Computed properties of CdSnO2Se (P4/mmm)

This crystal was derived from CdTiO2S (P4/mmm; itself made from CdTiO3 by substitution) by replacing S by Se, then replacing Ti by Sn.

How was it computed?
We optimised the atoms and lattice with plane-wave PBEsol in Quantum ESPRESSO, keeping the symmetry. For comparison we relaxed it with the machine-learned potential PET-OMat-S.

Computing times, on virtual CPUs of a shared server
Method | k-points | One run
PBEsol (Quantum ESPRESSO) | 9×9×7 | 2 min on 2 CPUs
PET-OMat-S | n/a | under 1 s on 1 CPU
One run is the wall time to compute the 5-atom cell from scratch, at fixed geometry with those k-points, plus any analysis of its bands, orbitals and charges, which differs between methods.

A machine-learned potential finds that this structure, once disturbed, distorts and gains at least 223 meV per atom. The density of states is a broadened average over interpolated bands, and can be 20% or more from the value at the Fermi level itself.

Where are the atoms?
Tetragonal, P4/mmm (No. 123), with a = 3.950 Å, c = 5.594 Å
O 2e (0, 1/2, 1/2)
Se 1c (1/2, 1/2, 0)
Sn 1d (1/2, 1/2, 1/2)
Cd 1a (0, 0, 0)

What does the calculation predict?
Formation energy (eV/atom): PBEsol gives −0.741
Volume per atom (Å³): PBEsol gives 17.46, PET-OMat-S gives 18.30
Bulk modulus (GPa): PET-OMat-S gives 81
Density of states at E_F (states/eV per atom): PBEsol gives 0.21

It has no band gap in PBEsol, and the states at the Fermi level are mainly O p.

What is known of its stability?
At 0 K, PET-OMat-S finds it unstable, with imaginary vibration at the zone centre (down to 182i cm⁻¹).